Crystal record: Li4GdCu5Cd2 (P4/mbm)

The starting structure is that of CaCu9Cd2 (P4/mbm), with Ca replaced by Gd, and the Cu on one of its sites replaced by Li.

VASP relaxed the atoms and the lattice in PBE+U, with PBE PAW potentials (Li_sv, Cu, Cd, Gd), a 520 eV cutoff, Gaussian smearing of 0.1 eV, U = 6 eV on Gd f and 3×3×5 k-points along the computed cell's own vectors. The spins are collinear and spin–orbit coupling is left out, so no moment has an orbital part. An atom's moment is the part within a sphere round it, so the atoms' moments needn't add up to the cell's. In a test, a search of spin orders like the one below ended with antiparallel spins for three in four known antiferromagnets, and with parallel ones for seven in eight ferromagnets.

Computing times, on virtual CPUs of a shared server
Method | k-points | Work | Runs | Total CPU time
PBE+U (VASP) | 3×3×5 | 1 cell of 24 atoms, relaxed | 3 | 4.6 h
A total includes any relaxation, mostly from another method's geometry, and further runs for band edges, spin states, other properties or references, whose cells and meshes can differ.

The PBE+U formation energy is against the pure elements, each relaxed by the same method, and has no fitted corrections. In a test on known compounds, such values lay typically 0.05 eV per atom from measured enthalpies, and over 0.18 in one case of ten. It doesn't show whether the crystal is stable against other compounds.

The crystal is tetragonal, P4/mbm (No. 127), with a = 8.673 Å, c = 5.119 Å. These and the sites are of the conventional cell, and the computed one has 24 atoms.

Element | Site | Position | Spin moment in PBE+U (μB)
Li | 8j | 0.2170, 0.0680, 1/2 | 0.01
Cu | 2c | 0, 1/2, 1/2 | 0.03
Cu | 8k | 0.1731, 0.3269, 0.2435 | 0.02
Cd | 4g | 0.3751, 0.1249, 0 | 0.01
Gd | 2a | 0, 0, 0 | 7.09

Net spin moment of the 24-atom cell: PBE+U gives 16.41 μB
Formation energy: PBE+U gives −0.076 eV/atom
Volume: PBE+U gives 16.04 Å³ per atom

In PBE+U the state given has parallel spins, and no gap or one of under 0.1 eV. Its spins started with sizes of 7 μB on Gd. The crystal was first relaxed from a start with parallel spins, and one other pattern of signs was then tried at that geometry. The first state is the one given. The other had antiparallel spins that cancel, and lay 29 meV per atom of Gd above it. An order that wasn't tried may lie lower. The relaxation kept the symmetry of the atoms and their starting spins. Any distortions of under 0.02 Å were then averaged out.